Relaxed structures: PbSb2Te4

Sheets with different numbers of (0001) layers were taken from layered PbSb2Te4, stacked as in the bulk. Indices refer to the conventional cell of the ordered crystal (R-3m). Each sheet stands free in vacuum, and its atoms and in-plane lattice relaxed.

A sheet of PbSb2Te4 (R-3m), 1 layer, relaxed in r2SCAN+rVV10 (VASP):
7
Lattice="4.3465 0 0 -2.1732 3.7642 0 0 0 24.2177" pbc="T T F"
Te 0 0 6.497
Sb 2.173 1.255 8.142
Te 0 2.509 10.104
Pb 0 0 12.109
Te 2.173 1.255 14.113
Sb 0 2.509 16.075
Te 0 0 17.721

A sheet of PbSb2Te4 (R-3m), 1 layer, relaxed in LDA (CP2K):
7
Lattice="4.2959 0 0 -2.148 3.7204 0 0 0 24.2177" pbc="T T F"
Te 0 0 6.583
Sb 2.148 1.24 8.233
Te 0 2.48 10.175
Pb 0 0 12.109
Te 2.148 1.24 14.042
Sb 0 2.48 15.985
Te 0 0 17.634

A sheet of PbSb2Te4 (R-3m), 2 layers, relaxed in r2SCAN+rVV10 (VASP):
14
Lattice="4.3567 0 0 -2.1784 3.773 0 0 0 38.1171" pbc="T T F"
Te 0 0 6.368
Sb 2.178 1.258 8.007
Te 0 2.515 9.967
Pb 0 0 11.963
Te 2.178 1.258 13.966
Sb 0 2.515 15.917
Te 0 0 17.569
Te 2.178 1.258 20.548
Sb 0 2.515 22.2
Te 0 0 24.151
Pb 2.178 1.258 26.155
Te 0 2.515 28.15
Sb 0 0 30.11
Te 2.178 1.258 31.749

A sheet of PbSb2Te4 (R-3m), 2 layers, relaxed in LDA (CP2K):
14
Lattice="4.3145 0 0 -2.1573 3.7365 0 0 0 38.1171" pbc="T T F"
Te 0 0 6.728
Sb 2.157 1.245 8.365
Te 0 2.491 10.305
Pb 0 0 12.221
Te 2.157 1.245 14.16
Sb 0 2.491 16.088
Te 0 0 17.755
Te 2.157 1.245 20.362
Sb 0 2.491 22.029
Te 0 0 23.957
Pb 2.157 1.245 25.896
Te 0 2.491 27.812
Sb 0 0 29.752
Te 2.157 1.245 31.389
